Relaxed structures: MgCdHgZnO4

In MgCdHgZnO4, every Zn atom was replaced by Mn, Cu or Sn. Each began in the structure of MgCdHgZnO4, and the atoms and the lattice relaxed within its symmetry.

MgCdHgMnO4 (Cm), spin-polarized, not the ground state, relaxed in PBEsol:
{"group": "Cm", "cell": {"a": 11.249, "b": 3.367, "c": 6.081, "beta": 99.69}, "sites": [["Cd", "2a", 0.2464, 0.5, 0.2524], ["Hg", "2a", 0.0056, 0.5, 0.5087], ["Mg", "2a", 0.2486, 0, 0.7616], ["Mn", "2a", 0.4934, 0.5, 0.9762], ["O", "2a", 0.1699, 0, 0.033], ["O", "2a", 0.2137, 0.5, 0.5958], ["O", "2a", 0.4288, 0, 0.8624], ["O", "2a", 0.4435, 0.5, 0.26]]}

MgCdHgCuO4 (Cm), spin-polarized, relaxed in PBEsol:
{"group": "Cm", "cell": {"a": 11.501, "b": 3.609, "c": 5.582, "beta": 113.4}, "sites": [["Cd", "2a", 0.2269, 0.5, 0.2123], ["Cu", "2a", 0.499, 0.5, 0.0157], ["Hg", "2a", 0.0059, 0.5, 0.5408], ["Mg", "2a", 0.2616, 0, 0.7556], ["O", "2a", 0.1597, 0, 0.9707], ["O", "2a", 0.2162, 0.5, 0.5885], ["O", "2a", 0.4288, 0.5, 0.2735], ["O", "2a", 0.452, 0, 0.8929]]}

MgCdHgSnO4 (Cm), unstable to distortion according to a learned potential, relaxed in PBEsol:
{"group": "Cm", "cell": {"a": 11.874, "b": 3.424, "c": 5.924, "beta": 99.06}, "sites": [["Cd", "2a", 0.2352, 0, 0.763], ["Hg", "2a", 0.4857, 0, 0.4696], ["Mg", "2a", 0.2628, 0.5, 0.2613], ["O", "2a", 0.0448, 0, 0.7282], ["O", "2a", 0.1068, 0.5, 0.0864], ["O", "2a", 0.2774, 0, 0.4231], ["O", "2a", 0.3304, 0.5, 0.9636], ["Sn", "2a", 0.007, 0, 0.0547]]}

MgCdHgMnO4 (Cm), held on the lattice of MgCdHgZnO4, spin-polarized, relaxed in r2SCAN:
{"group": "Cm", "cell": {"a": 11.199, "b": 3.357, "c": 6.072, "beta": 99.27}, "sites": [["Cd", "2a", 0.2456, 0.5, 0.2487], ["Hg", "2a", 0.0039, 0.5, 0.5171], ["Mg", "2a", 0.249, 0, 0.7566], ["Mn", "2a", 0.496, 0.5, 0.9821], ["O", "2a", 0.1757, 0, 0.0304], ["O", "2a", 0.2105, 0.5, 0.5926], ["O", "2a", 0.4258, 0, 0.8455], ["O", "2a", 0.4436, 0.5, 0.2769]]}

MgCdHgMnO4 (Cm), held on the lattice of MgCdHgZnO4, spin-polarized, relaxed in PBEsol:
{"group": "Cm", "cell": {"a": 11.195, "b": 3.359, "c": 6.045, "beta": 99.41}, "sites": [["Cd", "2a", 0.2467, 0.5, 0.2516], ["Hg", "2a", 0.0054, 0.5, 0.51], ["Mg", "2a", 0.2484, 0, 0.7607], ["Mn", "2a", 0.4935, 0.5, 0.9749], ["O", "2a", 0.1699, 0, 0.0332], ["O", "2a", 0.2138, 0.5, 0.5958], ["O", "2a", 0.4282, 0, 0.8628], ["O", "2a", 0.4441, 0.5, 0.2609]]}
